Computed properties of Cr5Si (P-3m1)

Cr5Si was derived from Fe5Si (P-3m1) by replacing Fe by Cr.

Method
r2SCAN: meta-GGA DFT (VASP), gave the structure
PBEsol: plane-wave DFT (VASP), relaxed for itself
MACE-MPA-0: machine-learned potential, relaxed for itself

Computing times, on virtual CPUs of a shared Intel Xeon server
Method | k-points | One run
r2SCAN (VASP) | 10×10×7 | not given
r2SCAN (GPAW) | 10×10×7 | 2.7 min on 8 CPUs
PBEsol (VASP) | 10×10×7 | not given
mBEEF (VASP) | 10×10×7 | not given
MACE-MPA-0 | n/a | under 1 s on 1 CPU
PBEsol+DMFT (w2dynamics) | 14×14×10 | not given
One run is the wall time to compute the 6-atom cell from scratch, at fixed geometry with those k-points, plus any analysis of its bands, orbitals and charges, which differs between methods. DMFT's k-points and times are for primitive cells, which can have fewer atoms, and one run covers its bands and all the iterations of its loop.

The properties listed below are for a state with no moment on Cr. The density of states is a broadened average over interpolated bands, and can be 20% or more from the value at the Fermi level itself. A review of the runs doubts the formation energy from r2SCAN (VASP) and mBEEF (VASP), as a missing or small moment may come from starting with too little spin, or none.

Structure
The crystal is trigonal (P-3m1). Its primitive cell in POSCAR format:
Cr5Si
1.0
-1.994 -3.4537 0
3.988 0 0
0 0 4.8872
Si Cr
1 5
Direct
0 0 0.5
0 0 0
0.3333 0.6667 0.1764
0.6667 0.3333 0.8236
0.3333 0.6667 0.6783
0.6667 0.3333 0.3217

Stability
At 0 K, MACE-MPA-0 finds no imaginary vibration in a supercell of 48 atoms. In r2SCAN it is unstable against its elements.

Properties
Property | Method and value
Formation energy (eV/atom) | r2SCAN gives 0.081, PBEsol gives −0.166, MACE-MPA-0 gives −0.114
Volume per atom (Å³) | r2SCAN gives 11.22, PBEsol gives 11.13, MACE-MPA-0 gives 11.49
Bulk modulus (GPa) | MACE-MPA-0 gives 209
Density of states at E_F (states/eV per atom) | r2SCAN gives 0.75, PBEsol gives 0.78

It has no band gap in r2SCAN, and the states at the Fermi level are mainly Cr d. Dynamical mean-field theory (PBEsol+DMFT in w2dynamics; U = 4.5 eV and J = 0.7 eV on Cr d) describes the paramagnet at 600 K. Such results depend on U and J. The paramagnet is a Fermi liquid. It has a mass enhancement of 1.4 and no large unscreened d moment.